Relaxed structures: VTiTaC3

In VTiTaC3, a fraction x of the V atoms was replaced by Cr. Every composition used one cell of 12 atoms with 2 of these sites, and the atoms and the lattice relaxed.

VTiTaC3 (C2), relaxed in r2SCAN:
{"group": "C2", "cell": {"a": 5.301, "b": 9.148, "c": 3.061, "beta": 125.25}, "sites": [["C", "2b", 0, 0.1642, 0.5], ["C", "2b", 0, 0.5054, 0.5], ["C", "2b", 0, 0.8313, 0.5], ["Ta", "2a", 0, 0.3346, 0], ["Ti", "2a", 0, 0.0006, 0], ["V", "2a", 0, 0.664, 0]]}

VTiTaC3 (started in C2), relaxed in PBEsol (doubtful: it relaxed to a cell whose proportions differ from the given one's by over 8%):
{"group": "Imm2", "cell": {"a": 3.04, "b": 4.303, "c": 9.086}, "sites": [["C", "2b", 0, 0.5, 0.3365], ["C", "2b", 0, 0.5, 0.669], ["C", "2b", 0, 0.5, 0.9938], ["Ta", "2a", 0, 0, 0.6654], ["Ti", "2a", 0, 0, 0.9998], ["V", "2a", 0, 0, 0.3355]]}

VTiTaC3 (C2), relaxed in r2SCAN+rVV10:
{"group": "C2", "cell": {"a": 5.293, "b": 9.132, "c": 3.055, "beta": 125.25}, "sites": [["C", "2b", 0, 0.1641, 0.5], ["C", "2b", 0, 0.5055, 0.5], ["C", "2b", 0, 0.8313, 0.5], ["Ta", "2a", 0, 0.3346, 0], ["Ti", "2a", 0, 0.0005, 0], ["V", "2a", 0, 0.6641, 0]]}

VTiTaC3 (C2), relaxed in HSE06:
{"group": "C2", "cell": {"a": 5.271, "b": 9.095, "c": 3.043, "beta": 125.25}, "sites": [["C", "2b", 0, 0.1632, 0.5], ["C", "2b", 0, 0.5067, 0.5], ["C", "2b", 0, 0.8312, 0.5], ["Ta", "2a", 0, 0.3348, 0], ["Ti", "2a", 0, 0.0003, 0], ["V", "2a", 0, 0.6637, 0]]}

VTiTaC3 (C2), relaxed in HISS:
{"group": "C2", "cell": {"a": 5.251, "b": 9.059, "c": 3.032, "beta": 125.26}, "sites": [["C", "2b", 0, 0.1631, 0.5], ["C", "2b", 0, 0.5069, 0.5], ["C", "2b", 0, 0.8312, 0.5], ["Ta", "2a", 0, 0.3349, 0], ["Ti", "2a", 0, 0.0003, 0], ["V", "2a", 0, 0.6636, 0]]}

VCrTi2Ta2C6 (C2), spin-polarized, relaxed in PBEsol (doubtful: it relaxed to a cell whose proportions differ from the given one's by over 8%):
{"group": "C2", "cell": {"a": 5.266, "b": 9.056, "c": 5.261, "beta": 109.56}, "sites": [["C", "4c", 0.2494, 0.1635, 0.2509], ["C", "4c", 0.2498, 0.0063, 0.7503], ["C", "4c", 0.2499, 0.8313, 0.2495], ["Cr", "2a", 0, 0.6633, 0], ["Ta", "2a", 0, 0.3348, 0], ["Ta", "2b", 0, 0.8344, 0.5], ["Ti", "2a", 0, 0.9999, 0], ["Ti", "2b", 0, 0.5003, 0.5], ["V", "2b", 0, 0.165, 0.5]]}

VCrTi2Ta2C6 (C2), spin-polarized, relaxed in r2SCAN+rVV10 (doubtful):
{"group": "C2", "cell": {"a": 5.307, "b": 9.143, "c": 5.308, "beta": 109.41}, "sites": [["C", "4c", 0.2485, 0.0035, 0.7488], ["C", "4c", 0.2489, 0.3327, 0.7492], ["C", "4c", 0.249, 0.1645, 0.2512], ["Cr", "2a", 0, 0.6652, 0], ["Ta", "2a", 0, 0.3346, 0], ["Ta", "2b", 0, 0.833, 0.5], ["Ti", "2a", 0, 0.0004, 0], ["Ti", "2b", 0, 0.5009, 0.5], ["V", "2b", 0, 0.1645, 0.5]]}

CrTiTaC3 (started in Imm2), spin-polarized, relaxed in HISS:
{"group": "C2", "cell": {"a": 5.321, "b": 9.108, "c": 3.079, "beta": 125.33}, "sites": [["C", "2b", 0, 0.1643, 0.5], ["C", "2b", 0, 0.4993, 0.5], ["C", "2b", 0, 0.8352, 0.5], ["Cr", "2a", 0, 0.3344, 0], ["Ta", "2a", 0, 0.6671, 0], ["Ti", "2a", 0, 0.9997, 0]]}
